Relaxed structures: IrCo3

One point defect at a time was put into IrCo3: Co vacancy (next to 9 Co and 3 Ir); Co vacancy (next to 12 Co); Co-on-Ir antisite. The perfect cell has 36 atoms. Its lattice was held, and the atoms relaxed.

A neutral Co vacancy (next to 9 Co and 3 Ir) in IrCo3 (P-6m2), 36-atom cell, spin-polarized, relaxed in PBEsol:
{"group": "P3m1", "cell": {"a": 7.743, "c": 8.045}, "sites": [["Co", "1a", 0, 0, 0.2419], ["Co", "1b", "1/3", "2/3", 0.2384], ["Co", "1b", "1/3", "2/3", 0.7609], ["Co", "1c", "2/3", "1/3", 0.2403], ["Co", "1c", "2/3", "1/3", 0.762], ["Co", "3d", 0.1092, 0.2183, 0.9963], ["Co", "3d", 0.111, 0.5555, 0.0006], ["Co", "3d", 0.4438, 0.2219, 0.0001], ["Co", "6e", 0.0014, 0.336, 0.7617], ["Co", "6e", 0.0015, 0.332, 0.2376], ["Ir", "3d", 0.1098, 0.2196, 0.5024], ["Ir", "3d", 0.1113, 0.5556, 0.4987], ["Ir", "3d", 0.4433, 0.2216, 0.5016]]}

A neutral Co vacancy (next to 12 Co) in IrCo3 (P-6m2), 36-atom cell, spin-polarized, relaxed in PBEsol:
{"group": "P-6m2", "cell": {"a": 7.743, "c": 8.045}, "sites": [["Co", "1c", "1/3", "2/3", 0], ["Co", "1e", "2/3", "1/3", 0], ["Co", "6l", 0.3375, 0.002, 0], ["Co", "6n", 0.219, 0.1095, 0.2337], ["Co", "6n", 0.2217, 0.4433, 0.2376], ["Co", "6n", 0.5556, 0.1111, 0.2396], ["Ir", "1b", 0, 0, 0.5], ["Ir", "1d", "1/3", "2/3", 0.5], ["Ir", "1f", "2/3", "1/3", 0.5], ["Ir", "6m", 0.3325, 0.0003, 0.5]]}

A neutral Co-on-Ir antisite in IrCo3 (P-6m2), 36-atom cell, spin-polarized, relaxed in PBEsol:
{"group": "P-6m2", "cell": {"a": 7.743, "c": 8.045}, "sites": [["Co", "1a", 0, 0, 0], ["Co", "1b", 0, 0, 0.5], ["Co", "1c", "1/3", "2/3", 0], ["Co", "1e", "2/3", "1/3", 0], ["Co", "6l", 0.3325, 0.0004, 0], ["Co", "6n", 0.2187, 0.1094, 0.2412], ["Co", "6n", 0.2218, 0.4436, 0.2397], ["Co", "6n", 0.5556, 0.1111, 0.2389], ["Ir", "1d", "1/3", "2/3", 0.5], ["Ir", "1f", "2/3", "1/3", 0.5], ["Ir", "6m", 0.0001, 0.3301, 0.5]]}
